Relaxed structures: ZrMoN

Films of ZrMoN were cut with (100), (110) or (101) faces. Each has the bulk's composition, and bare surfaces. Indices refer to the conventional cell of the ordered crystal (P4/nmm). The in-plane lattice was held at the bulk's, and all atoms relaxed.

ZrMoN (P4/nmm), relaxed in PBEsol:
{"group": "P4/nmm", "origin": 2, "cell": {"a": 3.199, "c": 7.726}, "sites": [["Mo", "2c", 0.25, 0.25, 0.4154], ["N", "2c", 0.25, 0.25, 0.1363], ["Zr", "2c", 0.25, 0.25, 0.8454]]}

The (100) surface of ZrMoN (P4/nmm), 11.2 Å film, relaxed in r2SCAN:
21
Lattice="3.2135 0 0 0 7.8186 0 0 0 22.5935" pbc="T T F"
N 0 1.12 6.565
Mo 0 3.169 6.616
Zr 0 6.856 6.552
Mo 1.607 4.54 7.995
N 1.607 6.755 8.041
Zr 1.607 1.242 8.118
N 0 1.003 9.715
Mo 0 3.203 9.694
Zr 0 6.555 9.675
Zr 1.607 1.176 11.297
Mo 1.607 4.521 11.297
N 1.607 6.701 11.297
N 0 1.003 12.878
Mo 0 3.203 12.899
Zr 0 6.555 12.919
Zr 1.607 1.242 14.476
Mo 1.607 4.54 14.599
N 1.607 6.755 14.553
N 0 1.12 16.028
Mo 0 3.169 15.977
Zr 0 6.856 16.042

The (100) surface of ZrMoN (P4/nmm), 11.2 Å film, relaxed in PBEsol:
21
Lattice="3.1988 0 0 0 7.7255 0 0 0 22.5935" pbc="T T F"
N 0 1.128 6.569
Mo 0 3.132 6.632
Zr 0 6.764 6.582
Mo 1.599 4.492 8.03
N 1.599 6.663 8.05
Zr 1.599 1.204 8.139
N 0 1.009 9.716
Mo 0 3.161 9.702
Zr 0 6.497 9.682
Zr 1.599 1.139 11.297
Mo 1.599 4.472 11.297
N 1.599 6.61 11.297
N 0 1.009 12.878
Mo 0 3.161 12.892
Zr 0 6.497 12.912
Zr 1.599 1.204 14.454
N 1.599 6.663 14.544
Mo 1.599 4.492 14.564
N 0 1.128 16.025
Mo 0 3.132 15.961
Zr 0 6.764 16.011

The (110) surface of ZrMoN (P4/nmm), 9.0 Å film, relaxed in r2SCAN:
24
Lattice="7.8186 0 0 0 4.5446 0 0 0 19.7836" pbc="T T F"
N 6.738 1.136 6.418
N 1.081 3.408 6.418
Zr 1.13 1.136 6.571
Mo 4.591 1.136 6.61
Mo 3.227 3.408 6.61
Zr 6.688 3.408 6.571
N 1.032 1.136 8.709
Mo 3.245 1.136 8.735
Mo 4.574 3.408 8.735
N 6.787 3.408 8.709
Zr 6.558 1.136 8.792
Zr 1.261 3.408 8.792
Zr 1.261 1.136 10.992
Mo 4.574 1.136 11.049
Mo 3.245 3.408 11.049
Zr 6.558 3.408 10.992
N 6.787 1.136 11.074
N 1.032 3.408 11.074
Mo 3.227 1.136 13.174
Zr 6.688 1.136 13.212
Zr 1.13 3.408 13.212
Mo 4.591 3.408 13.174
N 1.081 1.136 13.366
N 6.738 3.408 13.366

The (110) surface of ZrMoN (P4/nmm), 9.0 Å film, relaxed in PBEsol:
24
Lattice="7.7255 0 0 0 4.5238 0 0 0 19.7836" pbc="T T F"
N 6.641 1.131 6.421
N 1.085 3.393 6.421
Zr 1.111 1.131 6.585
Mo 4.544 1.131 6.629
Mo 3.182 3.393 6.629
Zr 6.614 3.393 6.585
N 1.031 1.131 8.723
Mo 3.201 1.131 8.747
Mo 4.524 3.393 8.747
N 6.694 3.393 8.723
Zr 6.502 1.131 8.794
Zr 1.224 3.393 8.794
Zr 1.224 1.131 10.989
Mo 4.524 1.131 11.037
Mo 3.201 3.393 11.037
Zr 6.502 3.393 10.989
N 6.694 1.131 11.061
N 1.031 3.393 11.061
Mo 3.182 1.131 13.155
Zr 6.614 1.131 13.198
Zr 1.111 3.393 13.198
Mo 4.544 3.393 13.155
N 1.085 1.131 13.363
N 6.641 3.393 13.363

The (101) surface of ZrMoN (P4/nmm), 11.8 Å film, relaxed in r2SCAN:
24
Lattice="8.4532 0 0 0 3.2135 0 0 0 24.2573" pbc="T T F"
Zr 6.26 1.607 6.672
Mo 3.591 0 7.24
N 8.182 1.607 7.452
N 5.656 0 8
Mo 1.765 1.607 8.05
Zr 7.749 0 8.907
Zr 4.855 1.607 9.459
Mo 2.362 0 10.093
N 6.953 1.607 10.333
N 4.387 0 10.991
Mo 0.532 1.607 11.146
Zr 6.51 0 11.888
Zr 3.603 1.607 12.369
Mo 1.128 0 13.112
N 5.726 1.607 13.267
N 3.16 0 13.924
Mo 7.751 1.607 14.165
Zr 5.259 0 14.799
Zr 2.364 1.607 15.35
Mo 8.348 0 16.207
N 4.457 1.607 16.257
N 1.931 0 16.806
Mo 6.522 1.607 17.018
Zr 3.853 0 17.585

The (101) surface of ZrMoN (P4/nmm), 11.8 Å film, relaxed in PBEsol:
24
Lattice="8.3616 0 0 0 3.1988 0 0 0 24.2573" pbc="T T F"
Zr 6.216 1.599 6.696
Mo 3.577 0 7.29
N 8.135 1.599 7.461
N 5.593 0 8
Mo 1.737 1.599 8.089
Zr 7.653 0 8.922
Zr 4.838 1.599 9.483
Mo 2.351 0 10.108
N 6.9 1.599 10.347
N 4.336 0 10.989
Mo 0.528 1.599 11.149
Zr 6.422 0 11.88
Zr 3.581 1.599 12.377
Mo 1.114 0 13.108
N 5.667 1.599 13.268
N 3.103 0 13.91
Mo 7.652 1.599 14.149
Zr 5.165 0 14.774
Zr 2.35 1.599 15.336
Mo 8.267 0 16.169
N 4.411 1.599 16.258
N 1.869 0 16.796
Mo 6.427 1.599 16.968
Zr 3.787 0 17.562
